Relaxed structures: Ag9Cu

In Ag9Cu, a fraction x of the Ag atoms was replaced by Au. Every composition used one cell of 10 atoms with 9 of these sites, and the atoms and the lattice relaxed.

Ag9Cu (P2/m), relaxed in PBEsol:
{"group": "P2/m", "cell": {"a": 6.937, "b": 2.863, "c": 8.403, "beta": 104.42}, "sites": [["Ag", "1h", 0.5, 0.5, 0.5], ["Ag", "2m", 0.1953, 0, 0.598], ["Ag", "2m", 0.4076, 0, 0.1973], ["Ag", "2n", 0.1025, 0.5, 0.2873], ["Ag", "2n", 0.2863, 0.5, 0.9043], ["Cu", "1a", 0, 0, 0]]}

Ag9Cu (P2/m), relaxed in HISS:
{"group": "P2/m", "cell": {"a": 7.107, "b": 2.878, "c": 8.722, "beta": 105.26}, "sites": [["Ag", "1h", 0.5, 0.5, 0.5], ["Ag", "2m", 0.1963, 0, 0.5985], ["Ag", "2m", 0.4052, 0, 0.1976], ["Ag", "2n", 0.1014, 0.5, 0.2888], ["Ag", "2n", 0.2883, 0.5, 0.9038], ["Cu", "1a", 0, 0, 0]]}

Ag9Cu (P2/m), relaxed in HSE06:
{"group": "P2/m", "cell": {"a": 7.106, "b": 2.878, "c": 8.711, "beta": 105.16}, "sites": [["Ag", "1h", 0.5, 0.5, 0.5], ["Ag", "2m", 0.1961, 0, 0.5984], ["Ag", "2m", 0.4056, 0, 0.1976], ["Ag", "2n", 0.1014, 0.5, 0.2885], ["Ag", "2n", 0.2879, 0.5, 0.904], ["Cu", "1a", 0, 0, 0]]}

Ag7Au2Cu (Pm), relaxed in PBEsol:
{"group": "Pm", "cell": {"a": 6.952, "b": 2.862, "c": 8.402, "beta": 104.01}, "sites": [["Ag", "1a", 0.41, 0, 0.1957], ["Ag", "1a", 0.5906, 0, 0.8022], ["Ag", "1a", 0.8042, 0, 0.4015], ["Ag", "1b", 0.1071, 0.5, 0.2886], ["Ag", "1b", 0.2819, 0.5, 0.9046], ["Ag", "1b", 0.5007, 0.5, 0.5003], ["Ag", "1b", 0.8956, 0.5, 0.7115], ["Au", "1a", 0.1948, 0, 0.5982], ["Au", "1b", 0.7174, 0.5, 0.0952], ["Cu", "1a", 0.9977, 0, 0.0022]]}

Ag7Au2Cu (Pm), relaxed in HISS:
{"group": "Pm", "cell": {"a": 7.102, "b": 2.873, "c": 8.692, "beta": 104.97}, "sites": [["Ag", "1a", 0.408, 0, 0.1949], ["Ag", "1a", 0.5949, 0, 0.8034], ["Ag", "1a", 0.8023, 0, 0.3999], ["Ag", "1b", 0.1067, 0.5, 0.2914], ["Ag", "1b", 0.2832, 0.5, 0.9028], ["Ag", "1b", 0.4997, 0.5, 0.5012], ["Ag", "1b", 0.8973, 0.5, 0.7083], ["Au", "1a", 0.1962, 0, 0.5989], ["Au", "1b", 0.7158, 0.5, 0.0961], ["Cu", "1a", 0.996, 0, 0.0031]]}

Ag7Au2Cu (Pm), relaxed in HSE06:
{"group": "Pm", "cell": {"a": 7.104, "b": 2.875, "c": 8.673, "beta": 104.75}, "sites": [["Ag", "1a", 0.4086, 0, 0.1949], ["Ag", "1a", 0.5939, 0, 0.8034], ["Ag", "1a", 0.8026, 0, 0.4001], ["Ag", "1b", 0.1071, 0.5, 0.291], ["Ag", "1b", 0.2822, 0.5, 0.903], ["Ag", "1b", 0.4999, 0.5, 0.5012], ["Ag", "1b", 0.8968, 0.5, 0.7088], ["Au", "1a", 0.1958, 0, 0.5987], ["Au", "1b", 0.7167, 0.5, 0.096], ["Cu", "1a", 0.9964, 0, 0.003]]}

Ag4Au5Cu (P2/m), relaxed in PBEsol:
{"group": "P2/m", "cell": {"a": 6.964, "b": 2.859, "c": 8.45, "beta": 104.36}, "sites": [["Ag", "2m", 0.1935, 0, 0.5978], ["Ag", "2m", 0.4133, 0, 0.198], ["Au", "1h", 0.5, 0.5, 0.5], ["Au", "2n", 0.1054, 0.5, 0.2863], ["Au", "2n", 0.283, 0.5, 0.9059], ["Cu", "1a", 0, 0, 0]]}

Ag4Au5Cu (P2/m), relaxed in HISS:
{"group": "P2/m", "cell": {"a": 7.129, "b": 2.871, "c": 8.553, "beta": 103.65}, "sites": [["Ag", "2m", 0.1932, 0, 0.5973], ["Ag", "2m", 0.4146, 0, 0.1969], ["Au", "1h", 0.5, 0.5, 0.5], ["Au", "2n", 0.1065, 0.5, 0.2863], ["Au", "2n", 0.2798, 0.5, 0.9044], ["Cu", "1a", 0, 0, 0]]}

Ag4Au5Cu (P2/m), relaxed in HSE06:
{"group": "P2/m", "cell": {"a": 7.144, "b": 2.875, "c": 8.527, "beta": 103.37}, "sites": [["Ag", "2m", 0.1927, 0, 0.5969], ["Ag", "2m", 0.4159, 0, 0.1968], ["Au", "1h", 0.5, 0.5, 0.5], ["Au", "2n", 0.1073, 0.5, 0.2859], ["Au", "2n", 0.2785, 0.5, 0.9043], ["Cu", "1a", 0, 0, 0]]}

Ag2Au7Cu (Pm), relaxed in PBEsol:
{"group": "Pm", "cell": {"a": 7.023, "b": 2.879, "c": 8.33, "beta": 103.0}, "sites": [["Ag", "1a", 0.5841, 0, 0.802], ["Ag", "1a", 0.8079, 0, 0.4032], ["Au", "1a", 0.1921, 0, 0.5976], ["Au", "1a", 0.4165, 0, 0.1953], ["Au", "1b", 0.1062, 0.5, 0.2857], ["Au", "1b", 0.2783, 0.5, 0.904], ["Au", "1b", 0.5019, 0.5, 0.4998], ["Au", "1b", 0.7219, 0.5, 0.094], ["Au", "1b", 0.8915, 0.5, 0.7163], ["Cu", "1a", 0.9995, 0, 0.002]]}

Ag2Au7Cu (Pm), relaxed in HISS:
{"group": "Pm", "cell": {"a": 7.151, "b": 2.879, "c": 8.483, "beta": 103.13}, "sites": [["Ag", "1a", 0.5875, 0, 0.8009], ["Ag", "1a", 0.8063, 0, 0.4034], ["Au", "1a", 0.1933, 0, 0.5987], ["Au", "1a", 0.4132, 0, 0.1944], ["Au", "1b", 0.105, 0.5, 0.2875], ["Au", "1b", 0.2806, 0.5, 0.9032], ["Au", "1b", 0.4996, 0.5, 0.4984], ["Au", "1b", 0.7201, 0.5, 0.0954], ["Au", "1b", 0.8945, 0.5, 0.7151], ["Cu", "1a", 0.9999, 0, 0.003]]}

Ag2Au7Cu (Pm), relaxed in HSE06:
{"group": "Pm", "cell": {"a": 7.166, "b": 2.882, "c": 8.471, "beta": 102.94}, "sites": [["Ag", "1a", 0.5862, 0, 0.8011], ["Ag", "1a", 0.807, 0, 0.4038], ["Au", "1a", 0.1929, 0, 0.5982], ["Au", "1a", 0.4145, 0, 0.1943], ["Au", "1b", 0.1055, 0.5, 0.287], ["Au", "1b", 0.2793, 0.5, 0.9032], ["Au", "1b", 0.5002, 0.5, 0.4985], ["Au", "1b", 0.7213, 0.5, 0.0953], ["Au", "1b", 0.8936, 0.5, 0.7158], ["Cu", "1a", 0.9998, 0, 0.0029]]}

Au9Cu (P2/m), relaxed in PBEsol:
{"group": "P2/m", "cell": {"a": 7.323, "b": 2.952, "c": 7.65, "beta": 93.37}, "sites": [["Au", "1h", 0.5, 0.5, 0.5], ["Au", "2m", 0.1896, 0, 0.5891], ["Au", "2m", 0.4163, 0, 0.1917], ["Au", "2n", 0.1037, 0.5, 0.2751], ["Au", "2n", 0.2724, 0.5, 0.9006], ["Cu", "1a", 0, 0, 0]]}
